Relaxed structures: La2CuO4

A uniaxial stress strained La2CuO4 along [100]. Positive strain is tensile. Indices refer to the conventional cell of the ordered crystal (I4/mmm). The atoms and the rest of the lattice relaxed, so that the only stress is the imposed one.

La2CuO4 (I4/mmm), +0.5% uniaxial strain along [100], relaxed in PBEsol (VASP):
{"group": "Immm", "cell": {"a": 3.951, "b": 3.981, "c": 12.481}, "sites": [["Cu", "2a", 0, 0, 0], ["La", "4i", 0, 0, 0.3517], ["O", "2b", 0, 0.5, 0.5], ["O", "2d", 0, 0.5, 0], ["O", "4j", 0, 0.5, 0.2507]]}

La2CuO4 (I4/mmm), +1% uniaxial strain along [100], relaxed in PBEsol (VASP):
{"group": "Immm", "cell": {"a": 3.941, "b": 4.001, "c": 12.471}, "sites": [["Cu", "2a", 0, 0, 0], ["La", "4i", 0, 0, 0.3517], ["O", "2b", 0, 0.5, 0.5], ["O", "2d", 0, 0.5, 0], ["O", "4j", 0, 0.5, 0.2513]]}

La2CuO4 (I4/mmm), +1.5% uniaxial strain along [100], relaxed in PBEsol (VASP):
{"group": "Immm", "cell": {"a": 3.93, "b": 4.021, "c": 12.462}, "sites": [["Cu", "2a", 0, 0, 0], ["La", "4i", 0, 0, 0.3516], ["O", "2b", 0, 0.5, 0.5], ["O", "2d", 0, 0.5, 0], ["O", "4j", 0, 0.5, 0.252]]}

La2CuO4 (I4/mmm), +1.5% uniaxial strain along [100], other dimensions held, relaxed in PBEsol (VASP):
{"group": "Immm", "cell": {"a": 3.962, "b": 4.021, "c": 12.491}, "sites": [["Cu", "2a", 0, 0, 0], ["La", "4i", 0, 0, 0.3513], ["O", "2b", 0, 0.5, 0.5], ["O", "2d", 0, 0.5, 0], ["O", "4j", 0, 0.5, 0.2513]]}
